Monoclinic SnGeSi6O16 from first principles

SnGeSi6O16 was modelled from GeSi3O8 (P2/m; itself made from SiO2 by substitution) by replacing 50% of the Ge by Sn in an ordered pattern.

How was it computed?
We optimised the atoms and lattice with plane-wave PBE in VASP, keeping the symmetry. We then ran r2SCAN (VASP) on the result. For comparison we relaxed it with the machine-learned potential SevenNet-0.

Computing times, on virtual CPUs of a shared server
Method | k-points | One run
PBE (VASP) | 4×4×4 | 3.6 min on 2 CPUs
r2SCAN (VASP) | 4×4×4 | 4 min on 4 CPUs
SevenNet-0 | n/a | 1.1 s on 1 CPU
One run is the wall time to compute the 24-atom cell from scratch, at fixed geometry with those k-points, plus any analysis of its bands, orbitals and charges, which differs between methods.

What does the calculation predict?
Property | PBE | SevenNet-0 | r2SCAN
Band gap (eV) | 3.13 | n/a | 3.89
Formation energy (eV/atom) | −2.295 | −2.329 | n/a
Volume per atom (Å³) | 8.78 | 8.79 | n/a
Bulk modulus (GPa) | n/a | 270 | n/a
Harmonic-mean electron mass (m_e) | 0.410 | n/a | 0.436
Harmonic-mean hole mass (m_e) | 1.34 | n/a | 1.34

In PBE the gap is direct in this ordered cell; the valence edge is mainly O p.

What is known of its stability?
At 0 K, SevenNet-0 finds no imaginary vibration at the zone centre. Its PBE energy of mixing from GeSi3O8 and SnSi3O8 in the P2/m structure is +6 meV/atom.

Where are the atoms?
The crystal is monoclinic, C2/m (No. 12), with a = 8.638 Å, b = 5.589 Å, c = 9.704 Å, β = 115.9°. Its sites are O 4i (0.256, 0, 0.334), 4i (0.246, 0, 0.677), 8j (0.200, 0.247, 0.093), 4i (0.026, 0, 0.851), 4i (0.473, 0, 0.141), 8j (0.053, 0.267, 0.392); Si 8j (0.118, 0.251, 0.237), 4i (0.749, 0, 0.000); Sn 2c (0, 0, 1/2); Ge 2d (0, 1/2, 1/2).